Crystal record: MgSnO2I2 (Pmm2)

This crystal was modelled from MgGeO2I2 (Pmm2; itself made from FeOCl by substitution) by replacing Ge by Sn.

How was it computed?
We optimised the atoms and lattice with plane-wave PBE+D3(BJ) in VASP, keeping the symmetry.

Computing times, on virtual CPUs of a shared server
Method | k-points | One run
PBE+D3(BJ) (VASP) | 10×9×4 | 3 min on 2 CPUs
One run is the wall time to compute the 6-atom cell from scratch, at fixed geometry with those k-points, plus any analysis of its bands, orbitals and charges, which differs between methods.

The density of states is a broadened average over interpolated bands, and can be 20% or more from the value at the Fermi level itself. The formation energy's elemental references include the I2 molecule.

Where are the atoms?
The crystal is orthorhombic (Pmm2). Its primitive cell in extended XYZ format, in Å:
6
Lattice="3.7085 0 0 0 3.9823 0 0 0 9.0089" pbc="T T T"
O 0 0 8.718
O 1.854 1.991 0.259
Mg 1.854 0 0.93
Sn 0 1.991 8.133
I 0 0 3.079
I 1.854 1.991 5.908

What does the calculation predict?
Method | Formation energy (eV/atom) | Volume per atom (Å³) | Density of states at E_F (states/eV per atom)
PBE+D3(BJ) | −1.523 | 22.17 | 0.19

It has no band gap in PBE+D3(BJ), and the states at the Fermi level are mainly I p.